Relaxed structures: Zn8S7Se

The amount of Hg in Zn8S7Se was varied, by putting it in place of one Zn atom (site 3 of 4) in cells of 32 and 16 atoms. In each cell the atoms and the lattice relaxed.

Zn8S7Se (P-4m2), relaxed in WC (GPAW):
{"group": "P-4m2", "cell": {"a": 3.81, "c": 21.537}, "sites": [["S", "1c", 0.5, 0.5, 0.5], ["S", "2e", 0, 0, 0.1302], ["S", "2e", 0, 0, 0.3768], ["S", "2f", 0.5, 0.5, 0.2535], ["Se", "1b", 0.5, 0.5, 0], ["Zn", "2g", 0, 0.5, 0.1919], ["Zn", "2g", 0, 0.5, 0.4384], ["Zn", "2g", 0, 0.5, 0.6849], ["Zn", "2g", 0, 0.5, 0.9314]]}

Hg substituting for Zn (site 3 of 4) in Zn8S7Se (P-4m2), 6.25% Hg, relaxed in HSE06 (our DFT code):
32
Lattice="-3.8824 3.8823 0 -3.8824 -3.8823 0 3.8824 0 21.9505" pbc="T T T"
Se -1.941 -1.925 0.082
Se -1.941 1.925 0.082
Zn -5.824 0 1.548
Zn -1.941 0 1.579
S -3.889 0 2.903
S 0.007 0 2.903
Zn -3.882 -1.941 4.242
Zn -3.882 1.941 4.242
S -1.941 -1.94 5.578
S -1.941 1.94 5.578
Zn -5.824 0 6.913
Zn -1.941 0 6.917
S -3.884 0 8.252
S 0.001 0 8.252
Zn -3.882 -1.941 9.589
Zn -3.882 1.941 9.589
S -1.941 -1.935 10.926
S -1.941 1.935 10.926
Zn 1.941 0 12.249
Zn -1.941 0 12.276
S -3.897 0 13.6
S 0.015 0 13.6
Zn 0 -1.941 14.938
Zn 0 1.941 14.938
S -1.941 -1.83 16.266
S -1.941 1.83 16.266
Zn -1.941 0 17.74
Hg 1.941 0 17.744
S -3.769 0 19.22
S -0.113 0 19.22
Zn 0 -1.941 20.55
Zn 0 1.941 20.55

Hg substituting for Zn (site 3 of 4) in Zn8S7Se (P-4m2), 6.25% Hg, relaxed in PBEsol (our DFT code):
32
Lattice="-3.8346 3.8344 0 -3.8346 -3.8344 0 3.8346 0 21.6833" pbc="T T T"
Se -1.917 -1.899 0.086
Se -1.917 1.899 0.086
Zn -5.752 0 1.536
Zn -1.917 0 1.575
S -3.843 0 2.874
S 0.008 0 2.874
Zn -3.835 -1.917 4.195
Zn -3.835 1.917 4.195
S -1.917 -1.915 5.514
S -1.917 1.915 5.514
Zn -5.752 0 6.83
Zn -1.917 0 6.836
S -3.836 0 8.152
S 0.002 0 8.152
Zn -3.835 -1.917 9.471
Zn -3.835 1.917 9.471
S -1.917 -1.91 10.789
S -1.917 1.91 10.789
Zn -1.917 0 12.125
Zn 1.917 0 12.092
S -3.851 0 13.427
S 0.017 0 13.427
Zn 0 -1.917 14.748
Zn 0 1.917 14.748
S -1.917 -1.8 16.056
S -1.917 1.8 16.056
Zn -1.917 0 17.52
Hg 1.917 0 17.526
S -3.713 0 18.992
S -0.121 0 18.992
Zn 0 -1.917 20.3
Zn 0 1.917 20.3

Hg substituting for Zn (site 3 of 4) in Zn8S7Se (P-4m2), 6.25% Hg, relaxed in r2SCAN (our DFT code):
32
Lattice="-3.8587 3.8585 0 -3.8587 -3.8585 0 3.8587 0 21.816" pbc="T T T"
Se -1.929 -1.911 0.089
Se -1.929 1.911 0.089
Zn -5.788 0 1.544
Zn -1.929 0 1.582
S -3.866 0 2.891
S 0.008 0 2.891
Zn -3.859 -1.929 4.22
Zn -3.859 1.929 4.22
S -1.929 -1.927 5.547
S -1.929 1.927 5.547
Zn -5.788 0 6.871
Zn -1.929 0 6.876
S -3.86 0 8.201
S 0.002 0 8.201
Zn -3.859 -1.929 9.528
Zn -3.859 1.929 9.528
S -1.929 -1.922 10.854
S -1.929 1.922 10.854
Zn -1.929 0 12.197
Zn 1.929 0 12.165
S -3.876 0 13.508
S 0.017 0 13.508
Zn 0 -1.929 14.837
Zn 0 1.929 14.837
S -1.929 -1.808 16.153
S -1.929 1.808 16.153
Zn -1.929 0 17.63
Hg 1.929 0 17.634
S -3.734 0 19.113
S -0.124 0 19.113
Zn 0 -1.929 20.43
Zn 0 1.929 20.43

Hg substituting for Zn (site 3 of 4) in Zn8S7Se (P-4m2), 6.25% Hg, relaxed in LDA (CP2K):
32
Lattice="-3.8008 3.801 0 -3.8008 -3.801 0 3.8008 0 21.4978" pbc="T T T"
Se -1.9 -1.88 0.088
Se -1.9 1.88 0.088
Zn -5.701 0 1.523
Zn -1.9 0 1.568
S -3.81 0 2.853
S 0.01 0 2.853
Zn -3.801 -1.9 4.161
Zn -3.801 1.9 4.161
S -1.9 -1.898 5.468
S -1.9 1.898 5.468
Zn -5.701 0 6.771
Zn -1.9 0 6.777
S -3.803 0 8.081
S 0.002 0 8.081
Zn -3.801 -1.9 9.388
Zn -3.801 1.9 9.388
S -1.9 -1.893 10.696
S -1.9 1.893 10.696
Zn -1.9 0 12.018
Zn 1.9 0 11.988
S -3.817 0 13.311
S 0.016 0 13.311
Zn 0 -1.9 14.619
Zn 0 1.9 14.619
S -1.9 -1.781 15.915
S -1.9 1.781 15.915
Zn -1.9 0 17.37
Hg 1.9 0 17.375
S -3.678 0 18.831
S -0.123 0 18.831
Zn 0 -1.9 20.126
Zn 0 1.9 20.126

Hg substituting for Zn (site 3 of 4) in Zn8S7Se (P-4m2), 12.5% Hg, relaxed in HSE06 (our DFT code):
16
Lattice="3.896 0 0 0 3.896 0 0 0 22.1689" pbc="T T T"
Se 1.948 1.948 0.178
Zn 1.948 0 1.655
S 0 0 2.988
Zn 0 1.948 4.322
S 1.948 1.948 5.652
Zn 1.948 0 6.984
S 0 0 8.315
Zn 0 1.948 9.646
S 1.948 1.948 10.977
Zn 1.948 0 12.308
S 0 0 13.64
Zn 0 1.948 14.972
S 1.948 1.948 16.29
Hg 1.948 0 17.919
S 0 0 19.551
Zn 0 1.948 20.87

Hg substituting for Zn (site 3 of 4) in Zn8S7Se (P-4m2), 12.5% Hg, relaxed in PBEsol (our DFT code):
16
Lattice="3.8464 0 0 0 3.8466 0 0 0 21.9333" pbc="T T T"
Se 1.923 1.923 0.19
Zn 1.923 0 1.654
S 0 0 2.968
Zn 0 1.923 4.284
S 1.923 1.923 5.597
Zn 1.923 0 6.911
S 0 0 8.225
Zn 0 1.923 9.539
S 1.923 1.923 10.852
Zn 1.923 0 12.166
S 0 0 13.48
Zn 0 1.923 14.795
S 1.923 1.923 16.092
Hg 1.923 0 17.726
S 0 0 19.362
Zn 0 1.923 20.658

Hg substituting for Zn (site 3 of 4) in Zn8S7Se (P-4m2), 12.5% Hg, relaxed in r2SCAN (our DFT code):
16
Lattice="3.8696 0 0 0 3.8696 0 0 0 22.09" pbc="T T T"
Se 1.935 1.935 0.198
Zn 1.935 0 1.668
S 0 0 2.991
Zn 0 1.935 4.316
S 1.935 1.935 5.637
Zn 1.935 0 6.96
S 0 0 8.282
Zn 0 1.935 9.604
S 1.935 1.935 10.926
Zn 1.935 0 12.248
S 0 0 13.57
Zn 0 1.935 14.894
S 1.935 1.935 16.199
Hg 1.935 0 17.854
S 0 0 19.511
Zn 0 1.935 20.817

Hg substituting for Zn (site 3 of 4) in Zn8S7Se (P-4m2), 12.5% Hg, relaxed in WC (GPAW):
16
Lattice="3.8445 0 0 0 3.8445 0 0 0 21.9448" pbc="T T T"
Se 1.922 1.922 0.201
Zn 1.922 0 1.664
S 0 0 2.977
Zn 0 1.922 4.291
S 1.922 1.922 5.603
Zn 1.922 0 6.915
S 0 0 8.227
Zn 0 1.922 9.539
S 1.922 1.922 10.851
Zn 1.922 0 12.164
S 0 0 13.476
Zn 0 1.922 14.79
S 1.922 1.922 16.086
Hg 1.922 0 17.735
S 0 0 19.387
Zn 0 1.922 20.682

Hg substituting for Zn (site 3 of 4) in Zn8S7Se (P-4m2), 12.5% Hg, relaxed in LDA (CP2K):
16
Lattice="3.8116 0 0 0 3.8117 0 0 0 21.7601" pbc="T T T"
Se 1.906 1.906 0.193
Zn 1.906 0 1.647
S 0 0 2.95
Zn 0 1.906 4.254
S 1.906 1.906 5.555
Zn 1.906 0 6.857
S 0 0 8.16
Zn 0 1.906 9.463
S 1.906 1.906 10.764
Zn 1.906 0 12.066
S 0 0 13.369
Zn 0 1.906 14.672
S 1.906 1.906 15.957
Hg 1.906 0 17.584
S 0 0 19.213
Zn 0 1.906 20.498
